Relaxed structures: MgH2

The crystal structure of MgH2 was changed from rutile to Pbcn, Pca21, Pnma or fluorite. The composition was held, and the atoms and the lattice relaxed within each structure's symmetry.

MgH2 (P42/mnm), relaxed in MS2 (GPAW):
{"group": "P4_2/mnm", "cell": {"a": 4.468, "c": 2.991}, "sites": [["H", "4f", 0.1957, 0.8043, 0.5], ["Mg", "2a", 0, 0, 0]]}

MgH2 (P42/mnm), relaxed in vdW-DF (SIESTA):
{"group": "P4_2/mnm", "cell": {"a": 4.561, "c": 3.04}, "sites": [["H", "4f", 0.1952, 0.8048, 0.5], ["Mg", "2a", 0, 0, 0]]}

MgH2 (Pbcn), started as Pbcn, relaxed in vdW-DF (SIESTA):
{"group": "Pbcn", "cell": {"a": 4.538, "b": 5.505, "c": 4.981}, "sites": [["H", "8d", 0.2276, 0.3878, 0.0809], ["Mg", "4c", 0, 0.3345, 0.75]]}

MgH2 (Pnma), relaxed in vdW-DF (SIESTA):
{"group": "Pnma", "cell": {"a": 5.314, "b": 3.187, "c": 6.077}, "sites": [["H", "4c", 0.016, 0.75, 0.3386], ["H", "4c", 0.1375, 0.75, 0.92], ["Mg", "4c", 0.2478, 0.75, 0.5959]]}

MgH2 (Fm-3m), unstable to distortion according to a learned potential, relaxed in PBEsol (VASP):
{"group": "Fm-3m", "cell": {"a": 4.719}, "sites": [["H", "8c", 0.25, 0.25, 0.25], ["Mg", "4a", 0, 0, 0]]}

MgH2 (Fm-3m), unstable to distortion according to a learned potential, relaxed in MS2 (GPAW):
{"group": "Fm-3m", "cell": {"a": 4.715}, "sites": [["H", "8c", 0.25, 0.25, 0.25], ["Mg", "4a", 0, 0, 0]]}

MgH2 (Fm-3m), unstable to distortion according to a learned potential, relaxed in vdW-DF (SIESTA):
{"group": "Fm-3m", "cell": {"a": 4.789}, "sites": [["H", "8c", 0.25, 0.25, 0.25], ["Mg", "4a", 0, 0, 0]]}
